Relaxed structures: CuAlSTe

In CuAlSTe, a fraction x of the Te atoms was replaced by Se. Every composition used one cell of 16 atoms with 4 of these sites, and the atoms and the lattice relaxed.

CuAlSTe (Ama2), relaxed in HSE06 (VASP):
{"group": "Ama2", "cell": {"a": 8.107, "b": 8.107, "c": 11.187}, "sites": [["Al", "4a", 0, 0, 0.7748], ["Al", "4b", 0.25, 0.2789, 0.4922], ["Cu", "4a", 0, 0, 0.2741], ["Cu", "4b", 0.25, 0.231, 0.9817], ["S", "8c", 0.0113, 0.2601, 0.3792], ["Te", "4b", 0.25, 0.0086, 0.1408], ["Te", "4b", 0.25, 0.4984, 0.1209]]}

CuAlSTe (Ama2), relaxed in PBEsol (VASP):
{"group": "Ama2", "cell": {"a": 7.97, "b": 7.966, "c": 11.185}, "sites": [["Al", "4a", 0, 0, 0.7763], ["Al", "4b", 0.25, 0.2726, 0.4915], ["Cu", "4a", 0, 0, 0.2766], ["Cu", "4b", 0.25, 0.2234, 0.9784], ["S", "8c", 0.0043, 0.2518, 0.3795], ["Te", "4b", 0.25, 0.0068, 0.1414], ["Te", "4b", 0.25, 0.4881, 0.1197]]}

Cu4Al4S4Te3Se (Pm), relaxed in PBEsol (VASP):
{"group": "Pm", "cell": {"a": 6.783, "b": 7.891, "c": 6.814, "beta": 109.22}, "sites": [["Al", "1a", 0.9684, 0, 0.2165], ["Al", "1b", 0.5301, 0.5, 0.7609], ["Al", "2c", 0.974, 0.2494, 0.7781], ["Cu", "1a", 0.5532, 0, 0.7742], ["Cu", "1b", 0.9942, 0.5, 0.1947], ["Cu", "2c", 0.4814, 0.2367, 0.2715], ["S", "2c", 0.1201, 0.2408, 0.1304], ["S", "2c", 0.6202, 0.2499, 0.6305], ["Se", "1a", 0.6087, 0, 0.1358], ["Te", "1a", 0.1423, 0, 0.6312], ["Te", "1b", 0.1149, 0.5, 0.6041], ["Te", "1b", 0.611, 0.5, 0.1471]]}

Cu4Al4S4Te3Se (Pm), relaxed in r2SCAN (VASP):
{"group": "Pm", "cell": {"a": 6.814, "b": 7.96, "c": 6.847, "beta": 108.84}, "sites": [["Al", "1a", 0.9678, 0, 0.2151], ["Al", "1b", 0.5312, 0.5, 0.7625], ["Al", "2c", 0.9744, 0.249, 0.7772], ["Cu", "1a", 0.5478, 0, 0.7723], ["Cu", "1b", 0.9957, 0.5, 0.2013], ["Cu", "2c", 0.4826, 0.2369, 0.2701], ["S", "2c", 0.1154, 0.2379, 0.1257], ["S", "2c", 0.6243, 0.2533, 0.6346], ["Se", "1a", 0.6117, 0, 0.1358], ["Te", "1a", 0.1368, 0, 0.6275], ["Te", "1b", 0.1187, 0.5, 0.6104], ["Te", "1b", 0.611, 0.5, 0.1457]]}

Cu2Al2S2TeSe (Pm), relaxed in PBEsol (VASP):
{"group": "Pm", "cell": {"a": 6.716, "b": 7.808, "c": 6.765, "beta": 109.48}, "sites": [["Al", "1a", 0.9665, 0, 0.2085], ["Al", "1b", 0.5131, 0.5, 0.7582], ["Al", "2c", 0.979, 0.2597, 0.7722], ["Cu", "1a", 0.5542, 0, 0.7708], ["Cu", "1b", 0.0045, 0.5, 0.2164], ["Cu", "2c", 0.4799, 0.2377, 0.2722], ["S", "2c", 0.1196, 0.2445, 0.1282], ["S", "2c", 0.6201, 0.2535, 0.6302], ["Se", "1a", 0.6054, 0, 0.1334], ["Se", "1b", 0.1169, 0.5, 0.6175], ["Te", "1a", 0.1408, 0, 0.6266], ["Te", "1b", 0.6154, 0.5, 0.149]]}

Cu2Al2S2TeSe (Pm), relaxed in r2SCAN (VASP):
{"group": "Pm", "cell": {"a": 6.737, "b": 7.862, "c": 6.804, "beta": 109.17}, "sites": [["Al", "1a", 0.9674, 0, 0.2088], ["Al", "1b", 0.5137, 0.5, 0.76], ["Al", "2c", 0.979, 0.2597, 0.7722], ["Cu", "1a", 0.5474, 0, 0.7672], ["Cu", "1b", 0.0051, 0.5, 0.2169], ["Cu", "2c", 0.4824, 0.2374, 0.2724], ["S", "2c", 0.1168, 0.2415, 0.1242], ["S", "2c", 0.623, 0.2569, 0.6335], ["Se", "1a", 0.609, 0, 0.1323], ["Se", "1b", 0.1195, 0.5, 0.6247], ["Te", "1a", 0.1346, 0, 0.6239], ["Te", "1b", 0.6154, 0.5, 0.1473]]}

Cu4Al4S4TeSe3 (Pm), relaxed in PBEsol (VASP):
{"group": "Pm", "cell": {"a": 6.668, "b": 7.722, "c": 6.701, "beta": 109.54}, "sites": [["Al", "1a", 0.9725, 0, 0.2265], ["Al", "1b", 0.5184, 0.5, 0.7581], ["Al", "2c", 0.9837, 0.2492, 0.7672], ["Cu", "1a", 0.5306, 0, 0.7616], ["Cu", "1b", 0.0084, 0.5, 0.2168], ["Cu", "2c", 0.48, 0.2358, 0.2735], ["S", "2c", 0.1206, 0.2412, 0.1278], ["S", "2c", 0.6214, 0.2495, 0.6308], ["Se", "1a", 0.1283, 0, 0.6253], ["Se", "1a", 0.6069, 0, 0.1304], ["Se", "1b", 0.1201, 0.5, 0.6176], ["Te", "1b", 0.6177, 0.5, 0.1508]]}

Cu4Al4S4TeSe3 (Pm), relaxed in r2SCAN (VASP):
{"group": "Pm", "cell": {"a": 6.684, "b": 7.77, "c": 6.723, "beta": 109.21}, "sites": [["Al", "1a", 0.9715, 0, 0.2252], ["Al", "1b", 0.519, 0.5, 0.7598], ["Al", "2c", 0.9835, 0.2489, 0.7665], ["Cu", "1a", 0.5297, 0, 0.7612], ["Cu", "1b", 0.01, 0.5, 0.2168], ["Cu", "2c", 0.4804, 0.2366, 0.2739], ["S", "2c", 0.1177, 0.2382, 0.1236], ["S", "2c", 0.6242, 0.2525, 0.6337], ["Se", "1a", 0.122, 0, 0.6222], ["Se", "1a", 0.6094, 0, 0.1314], ["Se", "1b", 0.1227, 0.5, 0.6241], ["Te", "1b", 0.6183, 0.5, 0.1495]]}

CuAlSSe (Ama2), relaxed in PBEsol (VASP):
{"group": "Ama2", "cell": {"a": 7.649, "b": 7.624, "c": 10.804}, "sites": [["Al", "4a", 0, 0, 0.7677], ["Al", "4b", 0.25, 0.2741, 0.5014], ["Cu", "4a", 0, 0, 0.2648], ["Cu", "4b", 0.25, 0.2265, 0.9873], ["S", "8c", 0.0044, 0.2489, 0.3797], ["Se", "4b", 0.25, 0.005, 0.1386], ["Se", "4b", 0.25, 0.4955, 0.1237]]}

CuAlSSe (Ama2), relaxed in r2SCAN (VASP):
{"group": "Ama2", "cell": {"a": 7.69, "b": 7.673, "c": 10.825}, "sites": [["Al", "4a", 0, 0, 0.7678], ["Al", "4b", 0.25, 0.2736, 0.5015], ["Cu", "4a", 0, 0, 0.2645], ["Cu", "4b", 0.25, 0.2275, 0.9873], ["S", "8c", 0.0071, 0.2516, 0.3795], ["Se", "4b", 0.25, 0.0029, 0.137], ["Se", "4b", 0.25, 0.4993, 0.1257]]}
